Monoclinic Mg4O3F2 from first principles

Mg4O3F2 was derived from Ca4O3F2 (C2/m) by replacing Ca by Mg.

Our DFT code relaxed the cell in r2SCAN, with our DFT code's soft PAW datasets, plane waves to 500 eV, Gaussian smearing of 0.02 eV. That geometry also served for the hybrid HSE06 (our DFT code).

Computing times, on virtual CPUs of a shared AMD EPYC server
Method | k-points | One run
r2SCAN (our DFT code) | 9×9×9 | 92 s on 1 CPU
HLE17 (VASP) | 9×9×9 | not given
HSE06 (our DFT code) | 5×5×5 | 31 s on 2 CPUs
DD-RSH-CAM (VASP) | 5×5×5 | not given
HSE06+BSE (VASP) | 7×7×7 | not given
One run is the wall time to compute the 9-atom cell from scratch, at fixed geometry with those k-points, plus any analysis of its bands, orbitals and charges, which differs between methods. One run of DD-RSH-CAM (VASP) leaves out the run for its permittivity. The time of a method with +BSE in its name includes its semilocal bands and screening, but not the run whose gap it borrows.

For the thermal conductivity, force constants were fitted to randomly displaced supercells, with k-meshes of their own, for the phonons' Boltzmann equation with three-phonon, four-phonon and isotope scattering. The crystal is perfect, ordered and at its 0 K volume, and conduction and scattering by electrons are left out. With r2SCAN or PBEsol, half of about 90 measured crystals came within a fifth and nine in ten within a factor of 2, not counting the softest and most anharmonic, for which no value is given. Heat that tunnels between modes is added, by Wigner's formula. A learned potential lacks long-range dipole forces, and is typically 10 to 25% from DFT.

The crystal is monoclinic (C2/m). Its primitive cell in POSCAR format:
Mg4O3F2
1.0
0 -2.957 0
-4.9862 1.4785 -0.0567
-0.8977 1.4785 -6.3071
O F Mg
3 2 4
Direct
0 0 0
0.8057 0.4169 0.1945
0.1943 0.5831 0.8055
0.6271 0.8713 0.383
0.3729 0.1287 0.617
0.7737 0.84 0.7074
0.2263 0.16 0.2926
0.5956 0.2974 0.8939
0.4044 0.7026 0.1061

Property | Method and value
Band gap (eV) | r2SCAN gives 5.28, HSE06 gives 6.25
Formation energy (eV/atom) | r2SCAN gives −3.185
Volume per atom (Å³) | r2SCAN gives 10.32
Mean lattice thermal conductivity at 300 K (W/(m K)) | r2SCAN gives 12.91

In r2SCAN the gap is indirect; the valence edge is mainly O p; the conduction edge is mainly Mg s and O s. The hybrid DD-RSH-CAM in the program VASP disagrees on the band gap, giving 9.05 eV. Excitons were added by the Bethe-Salpeter equation (HSE06+BSE, in VASP), on PBEsol bands moved rigidly to the gap of HSE06. In tests, such excitons' binding energies lay up to 35% above those of published calculations. The ions are held still. In a polar crystal their screening weakens the real binding, at times severalfold if it is well under 1 eV. The equation's k-mesh and limited bands can put its refractive index 5% off, or 10% near the absorption edge. HSE06's gap is often 1 to 3 eV too narrow in a wide-gap crystal, and about 1 eV in a thin film, which puts the excitons too low by as much, and an index up to 15% too high. In HSE06+BSE, the lowest direct exciton's binding energy is 0.78 eV, the lowest bright exciton's energy is 5.54 eV and the mean refractive index at 589 nm is 1.68. The binding energy counts from the smallest direct gap, and that exciton is bright.

At 0 K, r2SCAN finds no imaginary vibration at the zone centre.